Computed properties of Mg2C2O3Te3 (C2)

This crystal was built from Zn2C2O3S3 (C2; itself made from CdCO3 by substitution) by replacing Zn by Mg, then replacing S by Te.

We optimised the atoms and lattice with plane-wave PBE in VASP, keeping the symmetry. We then ran the hybrid PBE0@PBE (GPAW) and r2SCAN (VASP) on the result.

Computing times, on virtual CPUs of a shared server
Method | k-points | One run
PBE (VASP) | 4×4×4 | not given
r2SCAN (VASP) | 4×4×4 | not given
PBE0@PBE (GPAW) | 2×2×2 | 59 s on 4 CPUs
One run is the wall time to compute the 10-atom cell from scratch, at fixed geometry with those k-points, plus any analysis of its bands, orbitals and charges, which differs between methods.

A machine-learned potential finds that this structure, once disturbed, distorts and gains at least 38 meV per atom. Spin-orbit coupling is left out of the properties listed below, though the crystal holds Te. The formation energy's elemental references include diamond-cubic C.

The crystal is monoclinic (C2). Its primitive cell in extended XYZ format, in Å:
10
Lattice="4.2966 -4.2873 1.1409 4.2966 4.2873 1.1409 -1.4403 0 6.2165" pbc="T T T"
C 3.576 -2.749 4.249
C 4.297 2.598 1.141
O 3.243 3.15 1.518
O 3.91 3.15 6.98
O 3.576 -1.477 4.249
Te 1.15 0.575 2.668
Te 6.003 0.575 5.831
Te 4.297 0.296 1.141
Mg 5.695 -0.915 3.424
Mg 1.457 -0.915 5.075

Property | Method and value
Band gap (eV) | PBE gives 1.24, PBE0@PBE gives 2.64, r2SCAN gives 1.50
Formation energy (eV/atom) | PBE gives −0.745
Volume per atom (Å³) | PBE gives 24.31
Harmonic-mean electron mass (m_e) | PBE gives 0.401, r2SCAN gives 0.386

In PBE the gap is direct; the valence edge is mainly Te p. Local-orbital PBE in the program CP2K has no result, as it failed a test of convergence. The machine-learned potential SevenNet-l3i5 has no result, as it relaxes the crystal to another structure.

At 0 K, PBE finds it unstable against strain.